Crystal record: Cu4Si (I-42m)

Cu4Si was built from Au4Si (I-42m) by replacing Au by Cu.

How was it computed?
We optimised the atoms and lattice with plane-wave r2SCAN, keeping the symmetry. For comparison we relaxed it with the machine-learned potential PET-OMat-S.

Computing times, on virtual CPUs of a shared AMD EPYC server
Method | k-points | One run
r2SCAN | 9×9×9 | 37 s on 1 CPU
r2SCAN+D3(BJ) | 9×9×9 | 26 s on 1 CPU
HSE06 | 7×7×7 | 57 s on 2 CPUs
PET-OMat-S | n/a | under 1 s on 1 CPU
One run is the wall time to compute the 5-atom cell from scratch, at fixed geometry with those k-points, plus any analysis of its bands, orbitals and charges, which differs between methods.

A machine-learned potential finds that this structure, once disturbed, distorts and gains at least 123 meV per atom. The plasma energy is the unscreened one, from the bands' slopes on the Fermi surface, which was sampled on a fine grid of its own, and not on the k-mesh. It is not the plasmon's energy, which is shifted by transitions between bands. Among metals that have been measured, Drude fits to optical data mostly come within 10% of such values for simple and noble metals. They are up to about 40% lower for transition metals and their compounds, and lower still for strongly correlated ones. The mean over directions is a root mean square. The product ρλ of resistivity and mean free path follows from the Fermi surface alone, which was sampled on a fine grid of its own, and not on the k-mesh. It assumes one mean free path λ for all electrons, and gives neither ρ nor λ by itself. The smaller it is, the less resistivity a thin film's or wire's surfaces add. As a guide to real films it is rough: among metals that have been measured, fits to resistivity against thickness match it for some, and are larger for most, at times tenfold. The mean over directions is a harmonic one.

Where are the atoms?
The crystal is tetragonal (I-42m). Its primitive cell in POSCAR format:
Cu4Si
1.0
-2.4878 2.4878 2.649
2.4878 -2.4878 2.649
2.4878 2.4878 -2.649
Si Cu
1 4
Direct
0 0 0
0.5393 0.1516 0
0.8484 0.8484 0.3876
0.1516 0.5393 0
0.4607 0.4607 0.6124

What is known of its stability?
At 0 K, r2SCAN finds no imaginary vibration at the zone centre, though PBEsol in a DFT program finds almost no stiffness against one strain. In r2SCAN it is unstable against its elements.

What does the calculation predict?
Property | r2SCAN | PET-OMat-S
Formation energy (eV/atom) | 0.078 | 0.075
Volume per atom (Å³) | 13.12 | 13.47
Drude plasma energy (mean over directions), in eV | 4.00 | n/a
Resistivity times mean free path, ρλ (mean over directions), in 10⁻¹⁶ Ω m² | 23.4 | n/a

It has no band gap in r2SCAN, and the states at the Fermi level are mainly Si p and Cu d.